Relaxed structures: Mo4RuPt2Ni

In Mo4RuPt2Ni, a fraction x of the Ru atoms was replaced by Ir. Every composition used one cell of 16 atoms with 2 of these sites, and the atoms and the lattice relaxed.

Mo4RuPt2Ni (Amm2), relaxed in optPBE-vdW (VASP):
{"group": "Amm2", "cell": {"a": 4.488, "b": 5.516, "c": 9.652}, "sites": [["Mo", "2a", 0, 0, 0.6729], ["Mo", "2b", 0.5, 0, 0.3328], ["Mo", "4d", 0, 0.2484, 0.4167], ["Ni", "2b", 0.5, 0, 0.8333], ["Pt", "4e", 0.5, 0.2499, 0.0822], ["Ru", "2a", 0, 0, 0.1631]]}

Mo8IrRuPt4Ni2 (Imm2), relaxed in PBEsol (VASP):
{"group": "Imm2", "cell": {"a": 5.448, "b": 8.848, "c": 9.522}, "sites": [["Ir", "2a", 0, 0, 0.8353], ["Mo", "2a", 0, 0, 0.3281], ["Mo", "2b", 0, 0.5, 0.3277], ["Mo", "4c", 0.2497, 0.5, 0.5826], ["Mo", "4c", 0.2497, 0, 0.5824], ["Mo", "4d", 0, 0.2524, 0.6677], ["Ni", "4d", 0, 0.2502, 0.1671], ["Pt", "8e", 0.2494, 0.2507, 0.9185], ["Ru", "2b", 0, 0.5, 0.8358]]}

Mo8IrRuPt4Ni2 (Imm2), relaxed in optPBE-vdW (VASP):
{"group": "Imm2", "cell": {"a": 5.53, "b": 8.974, "c": 9.665}, "sites": [["Ir", "2a", 0, 0, 0.8357], ["Mo", "2a", 0, 0, 0.3269], ["Mo", "2b", 0, 0.5, 0.3263], ["Mo", "4c", 0.2484, 0, 0.5827], ["Mo", "4c", 0.2489, 0.5, 0.5828], ["Mo", "4d", 0, 0.2535, 0.668], ["Ni", "4d", 0, 0.2503, 0.1667], ["Pt", "8e", 0.2499, 0.2509, 0.9186], ["Ru", "2b", 0, 0.5, 0.8366]]}

Mo4IrPt2Ni (Amm2), relaxed in optPBE-vdW (VASP):
{"group": "Amm2", "cell": {"a": 4.486, "b": 5.543, "c": 9.677}, "sites": [["Ir", "2a", 0, 0, 0.1646], ["Mo", "2a", 0, 0, 0.6739], ["Mo", "2b", 0.5, 0, 0.3315], ["Mo", "4d", 0, 0.2491, 0.4177], ["Ni", "2b", 0.5, 0, 0.8332], ["Pt", "4e", 0.5, 0.25, 0.0805]]}
